Computed properties of Sn3PbCl4I4 (P1)

This crystal was derived from PbClI (C2/m) by replacing 75% of the Pb by Sn in an ordered pattern.

We optimised the atoms and lattice with plane-wave r2SCAN+rVV10 in our DFT code. We then ran the hybrid HSE06 (VASP) on the result.

Computing times, on virtual CPUs of a shared AMD EPYC server
Method | k-points | One run
r2SCAN+rVV10 (our DFT code) | 4×3×3 | 1.7 min on 2 CPUs
GLLB-SC (GPAW) | 4×3×3 | not given
HSE06 (VASP) | 2×2×2 | not given
HSE06+BSE (VASP) | 5×3×3 | not given
One run is the wall time to compute the 12-atom cell from scratch, at fixed geometry with those k-points, plus any analysis of its bands, orbitals and charges, which differs between methods. The time of a method with +BSE in its name includes its semilocal bands and screening, but not the run whose gap it borrows.

Spin-orbit coupling is left out of the properties listed below, though the crystal holds I and Pb. The formation energy's elemental references include the I2 molecule.

data_Sn3PbCl4I4
_symmetry_space_group_name_H-M 'P1'
_symmetry_Int_Tables_number 1
_cell_length_a 6.309
_cell_length_b 8.813
_cell_length_c 9.299
_cell_angle_alpha 61.9
_cell_angle_beta 89.84
_cell_angle_gamma 69.53
loop_
_atom_site_label
_atom_site_fract_x
_atom_site_fract_y
_atom_site_fract_z
Cl1 0.7309 0.5289 0.5704
Cl2 0.7349 0.0404 0.5587
Cl3 0.2636 0.46 0.4411
Cl4 0.2682 0.9656 0.4411
I1 0.2248 0.5336 0.825
I2 0.2242 0.0248 0.8355
I3 0.7782 0.4671 0.1712
I4 0.7819 0.9681 0.175
Pb1 0.4343 0.7634 0.2531
Sn1 0.4603 0.2508 0.27
Sn2 0.5509 0.2538 0.728
Sn3 0.5478 0.7434 0.7308

Property | r2SCAN+rVV10 | HSE06
Band gap (eV) | 2.51 | 2.95
Formation energy (eV/atom) | −1.037 | n/a
Volume per atom (Å³) | 34.92 | n/a

In r2SCAN+rVV10 the gap is nearly direct in this ordered cell; the valence edge is mainly I p and Sn s. LDA in the program VASP disagrees on the volume per atom, giving 32.04 Å³. GLLB-SC in the program GPAW disagrees on the band gap, giving 3.71 eV. HLE17 in the program VASP has no result, as it failed a test of convergence. Excitons were added by the Bethe-Salpeter equation (HSE06+BSE, in VASP), on r2SCAN bands moved rigidly to the gap of HSE06. The equation's k-mesh and limited bands can put its refractive index 5% off, or 10% near the absorption edge. HSE06's gap is often 1 to 3 eV too narrow in a wide-gap crystal, and about 1 eV in a thin film, which puts the excitons too low by as much, and an index up to 15% too high. In HSE06+BSE, the mean refractive index at 589 nm is 2.77.

At 0 K, r2SCAN+rVV10 finds no imaginary vibration at the zone centre.